Crystal record: CuIn3Bi3 (Fmm2)

The starting structure is that of In (I4/mmm), with 3/7 of the In replaced by Bi and 1/7 of the In replaced by Cu in one ordered arrangement.

PBEsol: plane-wave DFT, gave the structure
PET-OMAD-S: machine-learned potential, relaxed for itself
r2SCAN: meta-GGA DFT, relaxed for itself

Computing times, on virtual CPUs of a shared AMD EPYC server
Method | k-points | One run
PBEsol | 10×10×10 | 2.9 min on 1 CPU
r2SCAN | 10×10×10 | 90 s on 2 CPUs
HSE06 | 8×8×8 | 2.3 min on 12 CPUs
HSEsol | 8×8×8 | 2.1 min on 12 CPUs
PET-OMAD-S | n/a | under 1 s on 1 CPU
One run is the wall time to compute the 7-atom cell from scratch, at fixed geometry with those k-points, plus any analysis of its bands, orbitals and charges, which differs between methods.

A machine-learned potential finds that this structure, once disturbed, distorts and gains at least 46 meV per atom. The density of states is a broadened average over interpolated bands, and can be 20% or more from the value at the Fermi level itself.

Property | PBEsol | PET-OMAD-S | r2SCAN
Formation energy (eV/atom) | 0.097 | 0.088 | 0.159
Volume per atom (Å³) | 25.43 | 25.38 | 26.35
Density of states at E_F (states/eV per atom) | 0.44 | n/a | 0.42

It has no band gap in PBEsol, and the states at the Fermi level are mainly Bi p and In p. It has none in HSE06 or HSEsol either.

At 0 K, PET-OMAD-S finds it unstable, with imaginary vibration at the zone centre (down to 34i cm⁻¹). In PBEsol it is unstable against its elements.

The crystal is orthorhombic, Fmm2 (No. 42), with a = 4.473 Å, b = 4.858 Å, c = 32.778 Å. Its sites are Cu 4a (0, 0, 0.1334); In 4a (0, 0, 0.0137), 4a (0, 0, 0.4389), 4a (0, 0, 0.5852); Bi 4a (0, 0, 0.8628), 4a (0, 0, 0.2770), 4a (0, 0, 0.6890).